Crystal record: ZrW4C5 (P-6m2)

ZrW4C5 was modelled from NbW4N5 (P-6m2; itself made from WN by substitution) by replacing N by C, then replacing Nb by Zr.

Structure relaxed by PBEsol in the program VASP. Relaxed separately: the machine-learned potential MACE-MPA-0.

Computing times, on virtual CPUs of a shared server
Method | k-points | One run
PBEsol (VASP) | 13×13×2 | 2.5 min on 2 CPUs
r2SCAN (VASP) | 13×13×2 | 6.8 min on 4 CPUs
MACE-MPA-0 | n/a | under 1 s on 1 CPU
One run is the wall time to compute the 10-atom cell from scratch, at fixed geometry with those k-points, plus any analysis of its bands, orbitals and charges, which differs between methods.

The density of states is a broadened average over interpolated bands, and can be 20% or more from the value at the Fermi level itself. The formation energy's elemental references include diamond-cubic C.

Hexagonal, P-6m2 (No. 187), with a = 2.946 Å, c = 14.325 Å
C 2i (2/3, 1/3, 0.3047), 2i (2/3, 1/3, 0.1127), 1f (2/3, 1/3, 1/2)
Zr 1a (0, 0, 0)
W 2g (0, 0, 0.2042), 2g (0, 0, 0.4015)

Property | Method and value
Formation energy (eV/atom) | PBEsol gives −0.185, MACE-MPA-0 gives −0.120
Volume per atom (Å³) | PBEsol gives 10.77, MACE-MPA-0 gives 10.77
Bulk modulus (GPa) | MACE-MPA-0 gives 405
Density of states at E_F (states/eV per atom) | PBEsol gives 0.35

It has no band gap in PBEsol, and the states at the Fermi level are mainly W d and Zr d.

At 0 K, MACE-MPA-0 finds no imaginary vibration in a supercell of 40 atoms.